Relaxed structures: MnBi

In MnBi, every Mn atom was replaced by Ti, Pd or Pt. Each began in the structure of MnBi, and the atoms and the lattice relaxed within its symmetry.

MnBi (P63/mmc), spin-polarized, relaxed in PBEsol (VASP):
{"group": "P6_3/mmc", "cell": {"a": 4.222, "c": 5.64}, "sites": [["Bi", "2d", "1/3", "2/3", 0.75], ["Mn", "2a", 0, 0, 0]]}

TiBi (P63/mmc), unstable to distortion according to a learned potential, relaxed in PBEsol (VASP):
{"group": "P6_3/mmc", "cell": {"a": 4.146, "c": 6.211}, "sites": [["Bi", "2d", "1/3", "2/3", 0.75], ["Ti", "2a", 0, 0, 0]]}

PdBi (P63/mmc), relaxed in PBEsol (VASP):
{"group": "P6_3/mmc", "cell": {"a": 4.262, "c": 5.615}, "sites": [["Bi", "2d", "1/3", "2/3", 0.75], ["Pd", "2a", 0, 0, 0]]}

PtBi (P63/mmc), held on the lattice of MnBi, relaxed in PBEsol (VASP):
{"group": "P6_3/mmc", "cell": {"a": 4.222, "c": 5.64}, "sites": [["Bi", "2d", "1/3", "2/3", 0.75], ["Pt", "2a", 0, 0, 0]]}

PtBi (P63/mmc), held on the lattice of MnBi, relaxed in r2SCAN (VASP):
{"group": "P6_3/mmc", "cell": {"a": 4.296, "c": 6.096}, "sites": [["Bi", "2d", "1/3", "2/3", 0.75], ["Pt", "2a", 0, 0, 0]]}
